Relaxed structures: Ba2CrO3F

Films of Ba2CrO3F with (100) faces were cut to different thicknesses. Each has the bulk's composition, and bare surfaces. Indices refer to the conventional cell of the ordered crystal (P4/nmm). The in-plane lattice was held at the bulk's, and all atoms relaxed.

The (100) surface of Ba2CrO3F (P4/nmm), 3.9 Å film, spin-polarized, relaxed in HSE06:
14
Lattice="3.9783 0 0 0 13.7458 0 0 0 14.9694" pbc="T T F"
Ba 1.989 1.349 6.452
O 0 3.433 6.459
O 0 10.54 6.541
F 1.989 7.816 6.724
Cr 1.989 10.792 6.709
Ba 1.989 5.169 6.769
O 1.989 12.608 6.897
O 0 1.138 8.072
F 0 5.93 8.245
Ba 0 8.577 8.2
Cr 0 2.953 8.261
O 1.989 3.206 8.429
O 1.989 10.313 8.511
Ba 0 12.397 8.518

The (100) surface of Ba2CrO3F (P4/nmm), 3.9 Å film, spin-polarized, relaxed in PBEsol:
14
Lattice="3.9389 0 0 0 13.6746 0 0 0 14.9694" pbc="T T F"
Ba 1.969 1.348 6.453
O 0 3.405 6.451
O 0 10.486 6.531
F 1.969 7.768 6.745
Cr 1.969 10.744 6.724
Ba 1.969 5.146 6.782
O 1.969 12.552 6.89
O 0 1.123 8.079
Cr 0 2.931 8.245
F 0 5.907 8.225
Ba 0 8.529 8.187
O 1.969 3.189 8.438
O 1.969 10.27 8.518
Ba 0 12.326 8.517

The (100) surface of Ba2CrO3F (P4/nmm), 3.9 Å film, spin-polarized, relaxed in r2SCAN:
14
Lattice="3.9847 0 0 0 13.7283 0 0 0 14.9694" pbc="T T F"
O 0 3.432 6.346
Ba 1.992 1.33 6.412
Ba 1.992 5.195 6.65
O 0 10.467 6.634
F 1.992 7.869 6.804
Cr 1.992 10.717 6.8
O 1.992 12.549 6.928
O 0 1.179 8.042
Cr 0 3.011 8.17
F 0 5.859 8.165
O 1.992 3.261 8.335
Ba 0 8.533 8.32
O 1.992 10.296 8.623
Ba 0 12.398 8.557

The (100) surface of Ba2CrO3F (P4/nmm), 5.9 Å film, spin-polarized, relaxed in HSE06:
21
Lattice="3.9783 0 0 0 13.7458 0 0 0 16.9389" pbc="T T F"
O 0 3.378 6.441
Ba 1.989 5.065 6.486
O 0 10.527 6.492
Ba 1.989 1.42 6.555
Cr 1.989 10.866 6.633
O 1.989 12.687 6.652
F 1.989 7.487 6.909
O 0 1.353 8.469
Cr 0 3.255 8.469
O 1.989 3.411 8.469
F 0 5.391 8.469
Ba 0 8.549 8.469
O 1.989 10.366 8.469
Ba 0 12.431 8.469
F 1.989 7.487 10.03
Cr 1.989 10.866 10.306
O 1.989 12.687 10.287
Ba 1.989 1.42 10.384
O 0 10.527 10.447
O 0 3.378 10.497
Ba 1.989 5.065 10.453

The (100) surface of Ba2CrO3F (P4/nmm), 5.9 Å film, spin-polarized, relaxed in PBEsol:
21
Lattice="3.9389 0 0 0 13.6746 0 0 0 16.9389" pbc="T T F"
O 0 3.35 6.457
Ba 1.969 5.046 6.508
O 0 10.475 6.496
Ba 1.969 1.427 6.559
Cr 1.969 10.808 6.662
O 1.969 12.621 6.666
F 1.969 7.454 6.941
O 0 1.339 8.469
Cr 0 3.227 8.469
O 1.969 3.401 8.469
F 0 5.387 8.469
Ba 0 8.479 8.469
O 1.969 10.278 8.469
Ba 0 12.381 8.469
F 1.969 7.454 9.998
Cr 1.969 10.808 10.277
O 1.969 12.621 10.273
Ba 1.969 1.427 10.38
Ba 1.969 5.046 10.431
O 0 10.475 10.443
O 0 3.35 10.482

The (100) surface of Ba2CrO3F (P4/nmm), 5.9 Å film, spin-polarized, relaxed in r2SCAN:
21
Lattice="3.9847 0 0 0 13.7283 0 0 0 16.9389" pbc="T T F"
O 0 3.379 6.44
Ba 1.992 1.417 6.544
Ba 1.992 5.078 6.485
O 0 10.494 6.485
Cr 1.992 10.832 6.632
O 1.992 12.661 6.647
F 1.992 7.504 6.915
O 0 1.352 8.469
Cr 0 3.255 8.469
O 1.992 3.42 8.469
F 0 5.414 8.469
Ba 0 8.515 8.469
O 1.992 10.336 8.469
Ba 0 12.406 8.469
F 1.992 7.504 10.024
Cr 1.992 10.832 10.307
O 1.992 12.661 10.292
Ba 1.992 1.417 10.395
O 0 3.379 10.499
Ba 1.992 5.078 10.454
O 0 10.494 10.454

The (100) surface of Ba2CrO3F (P4/nmm), 7.9 Å film, spin-polarized, relaxed in HSE06:
28
Lattice="3.9783 0 0 0 13.7458 0 0 0 18.9083" pbc="T T F"
O 0 3.442 6.445
Ba 1.989 5.075 6.53
O 0 10.559 6.475
Ba 1.989 1.443 6.554
Cr 1.989 10.892 6.626
O 1.989 12.699 6.752
F 1.989 7.557 6.883
O 0 1.346 8.33
Ba 0 8.592 8.277
Cr 0 3.249 8.434
O 1.989 10.354 8.427
O 1.989 3.427 8.451
F 0 5.49 8.475
Ba 0 12.377 8.521
Ba 1.989 1.368 10.388
F 1.989 8.255 10.433
O 0 3.392 10.482
O 0 10.318 10.457
Cr 1.989 10.497 10.475
Ba 1.989 5.154 10.632
O 1.989 12.4 10.578
F 0 6.188 12.025
O 0 1.046 12.156
Cr 0 2.853 12.282
O 1.989 3.187 12.433
Ba 0 8.671 12.378
Ba 0 12.303 12.354
O 1.989 10.304 12.464

The (100) surface of Ba2CrO3F (P4/nmm), 7.9 Å film, spin-polarized, relaxed in PBEsol:
28
Lattice="3.9389 0 0 0 13.6746 0 0 0 18.9083" pbc="T T F"
O 0 3.406 6.463
O 0 10.497 6.514
Ba 1.969 1.437 6.554
Ba 1.969 5.064 6.571
Cr 1.969 10.83 6.673
O 1.969 12.638 6.772
F 1.969 7.525 6.926
O 0 1.32 8.33
Ba 0 8.525 8.31
Cr 0 3.199 8.433
O 1.969 3.41 8.463
F 0 5.504 8.461
O 1.969 10.281 8.465
Ba 0 12.314 8.527
Ba 1.969 1.36 10.381
O 0 3.394 10.443
F 1.969 8.17 10.448
O 0 10.264 10.445
Cr 1.969 10.475 10.475
Ba 1.969 5.149 10.598
O 1.969 12.354 10.579
F 0 6.15 11.982
O 0 1.037 12.136
Cr 0 2.844 12.235
Ba 0 8.611 12.337
O 1.969 3.178 12.394
O 1.969 10.269 12.445
Ba 0 12.238 12.354

The (100) surface of Ba2CrO3F (P4/nmm), 7.9 Å film, spin-polarized, relaxed in r2SCAN:
28
Lattice="3.9847 0 0 0 13.7283 0 0 0 18.9083" pbc="T T F"
O 0 3.429 6.403
Ba 1.992 1.42 6.517
Ba 1.992 5.083 6.488
O 0 10.499 6.512
Cr 1.992 10.831 6.66
O 1.992 12.649 6.76
F 1.992 7.56 6.923
O 0 1.336 8.304
Ba 0 8.54 8.339
Cr 0 3.24 8.395
O 1.992 3.429 8.412
F 0 5.506 8.427
O 1.992 10.319 8.474
Ba 0 12.349 8.537
Ba 1.992 1.38 10.371
O 0 3.41 10.434
F 1.992 8.222 10.481
O 0 10.3 10.496
Cr 1.992 10.488 10.514
Ba 1.992 5.189 10.569
O 1.992 12.392 10.604
F 0 6.168 11.986
O 0 1.079 12.148
Cr 0 2.897 12.249
O 1.992 3.229 12.396
Ba 0 8.645 12.42
Ba 0 12.309 12.391
O 1.992 10.3 12.505

The (100) surface of Ba2CrO3F (P4/nmm), 9.8 Å film, spin-polarized, relaxed in HSE06:
35
Lattice="3.9783 0 0 0 13.7458 0 0 0 20.8778" pbc="T T F"
O 0 3.407 6.411
Ba 1.989 5.042 6.443
O 0 10.522 6.486
Ba 1.989 1.406 6.568
Cr 1.989 10.863 6.635
O 1.989 12.674 6.713
F 1.989 7.485 6.925
Ba 0 8.571 8.33
O 0 1.354 8.383
Cr 0 3.257 8.418
O 1.989 3.439 8.424
F 0 5.48 8.428
O 1.989 10.327 8.443
Ba 0 12.378 8.514
Ba 1.989 1.498 10.439
O 0 3.425 10.439
Ba 1.989 5.198 10.439
F 1.989 7.938 10.439
O 0 10.314 10.439
Cr 1.989 10.583 10.439
O 1.989 12.473 10.439
F 0 5.48 12.45
O 1.989 10.327 12.435
Ba 0 12.378 12.364
O 0 1.354 12.495
Cr 0 3.257 12.459
O 1.989 3.439 12.454
Ba 0 8.571 12.548
F 1.989 7.485 13.953
Cr 1.989 10.863 14.243
O 1.989 12.674 14.165
Ba 1.989 1.406 14.309
Ba 1.989 5.042 14.434
O 0 10.522 14.392
O 0 3.407 14.466

The (100) surface of Ba2CrO3F (P4/nmm), 9.8 Å film, spin-polarized, relaxed in PBEsol:
35
Lattice="3.9389 0 0 0 13.6746 0 0 0 20.8778" pbc="T T F"
O 0 3.372 6.44
Ba 1.969 5.03 6.5
O 0 10.457 6.526
Ba 1.969 1.406 6.58
Cr 1.969 10.8 6.683
O 1.969 12.61 6.73
F 1.969 7.451 6.993
O 0 1.332 8.395
Cr 0 3.216 8.43
O 1.969 3.424 8.447
F 0 5.467 8.437
Ba 0 8.511 8.379
O 1.969 10.264 8.485
Ba 0 12.324 8.514
Ba 1.969 1.492 10.439
O 0 3.404 10.439
Ba 1.969 5.174 10.439
F 1.969 7.854 10.439
O 0 10.284 10.439
Cr 1.969 10.585 10.439
O 1.969 12.453 10.439
Cr 0 3.216 12.447
O 1.969 3.424 12.431
F 0 5.467 12.44
O 1.969 10.264 12.393
Ba 0 12.324 12.364
O 0 1.332 12.483
Ba 0 8.511 12.499
F 1.969 7.451 13.884
O 1.969 12.61 14.148
Cr 1.969 10.8 14.195
Ba 1.969 1.406 14.298
O 0 3.372 14.437
Ba 1.969 5.03 14.377
O 0 10.457 14.352

The (100) surface of Ba2CrO3F (P4/nmm), 9.8 Å film, spin-polarized, relaxed in r2SCAN:
35
Lattice="3.9847 0 0 0 13.7283 0 0 0 20.8778" pbc="T T F"
O 0 3.401 6.404
Ba 1.992 5.053 6.437
Ba 1.992 1.403 6.549
O 0 10.482 6.481
Cr 1.992 10.823 6.63
O 1.992 12.643 6.697
F 1.992 7.494 6.941
O 0 1.351 8.383
Cr 0 3.255 8.415
O 1.992 3.447 8.422
F 0 5.496 8.418
Ba 0 8.536 8.35
O 1.992 10.304 8.448
Ba 0 12.358 8.503
Ba 1.992 1.492 10.439
O 0 3.436 10.439
Ba 1.992 5.213 10.439
F 1.992 7.953 10.439
O 0 10.302 10.439
Cr 1.992 10.574 10.439
O 1.992 12.466 10.439
O 1.992 10.304 12.43
Ba 0 12.358 12.374
O 0 1.351 12.495
Cr 0 3.255 12.463
O 1.992 3.447 12.456
F 0 5.496 12.46
Ba 0 8.536 12.528
F 1.992 7.494 13.937
Cr 1.992 10.823 14.248
O 1.992 12.643 14.181
Ba 1.992 1.403 14.329
Ba 1.992 5.053 14.441
O 0 10.482 14.397
O 0 3.401 14.474
